Trigonal AuCuCl2 from first principles

AuCuCl2 was built from AgCuCl2 (R-3m; itself made from AgBr by substitution) by replacing Ag by Au.

How was it computed?
The geometry is from PBEsol (420 eV cutoff) under symmetry constraints. Values from the machine-learned potential PET-OMAD-S follow a separate relaxation.

Computing times, on virtual CPUs of a shared Intel Xeon (Granite Rapids) server
Method | k-points | One run
PBEsol | 12×12×12 | 68 s on 1 CPU
PET-OMAD-S | n/a | under 1 s on 1 CPU
One run is the wall time to compute the 4-atom cell from scratch, at fixed geometry with those k-points, plus any analysis of its bands, orbitals and charges, which differs between methods.

A machine-learned potential finds that this structure, once disturbed, distorts and gains at least 226 meV per atom. The density of states is a broadened average over interpolated bands, and can be 20% or more from the value at the Fermi level itself. The orbitals' densities at the program's own Fermi level add up to more than the PBEsol density of states. Two such values in three are over 10% too low, and some by half. The Fermi velocity is from interpolated bands, which at times puts it 10 to 20% too low.

Where are the atoms?
{"space_group": "R-3m (No. 166, hexagonal axes)", "abc_angstrom": [3.35, 3.35, 21.48], "angles": [90, 90, 120], "sites": [["Cl", "6c", 0, 0, 0.235], ["Cu", "3b", 0, 0, 0.5], ["Au", "3a", 0, 0, 0]]}

What does the calculation predict?
Property | PBEsol | PET-OMAD-S
Formation energy (eV/atom) | −0.064 | −0.037
Volume per atom (Å³) | 17.39 | 17.27
Density of states at E_F (states/eV per atom) | 0.19 | n/a
Mean Fermi velocity (10⁵ m/s) | 3.0 | n/a

It has no band gap in PBEsol, and the states at the Fermi level are mainly Cu d and Cl p.

What is known of its stability?
At 0 K, PBEsol finds a vibration that is very soft or unstable.